Y2Ni2Au (Cmmm)

Y2Ni2Au was built from La2Ni2Au (Cmmm) by replacing La by Y.

The geometry is from r2SCAN (VASP, 450 eV cutoff) under symmetry constraints. Values from PBEsol (VASP) and the machine-learned potential PET-OMat-S follow a separate relaxation.

Computing times, on virtual CPUs of a shared Intel Xeon server
Method | k-points | One run
r2SCAN (VASP) | 10×10×10 | not given
r2SCAN (GPAW) | 10×10×10 | 6.1 min on 8 CPUs
PBEsol (VASP) | 10×10×10 | not given
TM (VASP) | 10×10×10 | not given
PET-OMat-S | n/a | under 1 s on 1 CPU
PBEsol+DMFT (w2dynamics) | 10×10×10 | not given
One run is the wall time to compute the 5-atom cell from scratch, at fixed geometry with those k-points, plus any analysis of its bands, orbitals and charges, which differs between methods. DMFT's k-points and times are for primitive cells, which can have fewer atoms, and one run covers its bands and all the iterations of its loop.

The properties listed below are for a state with no moment on Ni. The density of states is a broadened average over interpolated bands, and can be 20% or more from the value at the Fermi level itself. The k-mesh alone can make changes of about 3% in the density of states, so its trend here is hardly resolved.

Orthorhombic, Cmmm (No. 65), with a = 3.802 Å, b = 13.593 Å, c = 3.685 Å
Ni 4j (0, 0.3010, 1/2)
Y 4i (0, 0.1302, 0)
Au 2c (0, 1/2, 1/2)

At 0 K, PET-OMat-S finds no imaginary vibration in a supercell of 80 atoms.

Property | r2SCAN | PBEsol | PET-OMat-S
Formation energy (eV/atom) | −0.618 | −0.610 | −0.628
Volume per atom (Å³) | 19.04 | 18.48 | 19.32
Bulk modulus (GPa) | n/a | n/a | 90
Density of states within 0.4 eV of E_F (states/eV per atom) | 0.71 | 0.73 | n/a

It has no band gap in r2SCAN, and the states at the Fermi level are mainly Ni d and Y d. Dynamical mean-field theory (PBEsol+DMFT in w2dynamics; U = 8.5 eV and J = 0.93 eV on Ni d) describes the paramagnet at 600 K. Such results depend on U and J. The paramagnet is a Fermi liquid. It has a mass enhancement of 1.2 and no large unscreened d moment.